In3BN3Sb (P3m1)

This crystal was derived from In3AlN3P (P3m1; itself made from InN by substitution) by replacing P by Sb, then replacing Al by B.

VASP relaxed the cell in r2SCAN+rVV10, with PBE PAW potentials (B, N, In_d, Sb), a 520 eV cutoff, Gaussian smearing of 0.1 eV. A copy was also relaxed with rev-vdW-DF2 (VASP).

Computing times, on virtual CPUs of a shared Intel Xeon server
Method | k-points | One run
r2SCAN+rVV10 (VASP) | 12×12×3 | 3.5 min on 2 CPUs
rev-vdW-DF2 (VASP) | 12×12×3 | 2.4 min on 2 CPUs
r2SCAN+rVV10 (VASP, second run) | 12×12×3 | 4.9 min on 2 CPUs
SCAN+rVV10 (VASP) | 12×12×3 | 3.3 min on 4 CPUs
HSE06 (VASP) | 10×10×2 | 28 min on 16 CPUs
HSEsol (VASP) | 10×10×2 | 16 min on 16 CPUs
One run is the wall time to compute the 8-atom cell from scratch, at fixed geometry with those k-points, plus any analysis of its bands, orbitals and charges, which differs between methods. HSE06 (VASP) takes its exact exchange from every second k-point along each axis. HSEsol (VASP) takes its exact exchange from every second k-point along each axis.

A machine-learned potential finds that this structure, once disturbed, distorts and gains at least 308 meV per atom. The density of states is a broadened average over interpolated bands, and can be 20% or more from the value at the Fermi level itself.

{"space_group": "P3m1 (No. 156)", "abc_angstrom": [3.236, 3.236, 14.587], "angles": [90, 90, 120], "sites": [["N", "1b", 0.3333, 0.6667, 0.4088], ["N", "1a", 0, 0, 0.273], ["N", "1a", 0, 0, 0.6151], ["B", "1b", 0.3333, 0.6667, 0.3089], ["Sb", "1b", 0.3333, 0.6667, 0.8762], ["In", "1a", 0, 0, 0.1242], ["In", "1b", 0.3333, 0.6667, 0.6821], ["In", "1a", 0, 0, 0.4717]]}

In r2SCAN+rVV10 it is unstable against its elements.

Property | Method and value
Formation energy (eV/atom) | r2SCAN+rVV10 gives 0.103, rev-vdW-DF2 gives 0.187
Volume per atom (Å³) | r2SCAN+rVV10 gives 16.54, rev-vdW-DF2 gives 16.68
Density of states at E_F (states/eV per atom) | r2SCAN+rVV10 gives 0.15, rev-vdW-DF2 gives 0.18

It has no band gap in r2SCAN+rVV10. It has none in HSE06 or HSEsol either.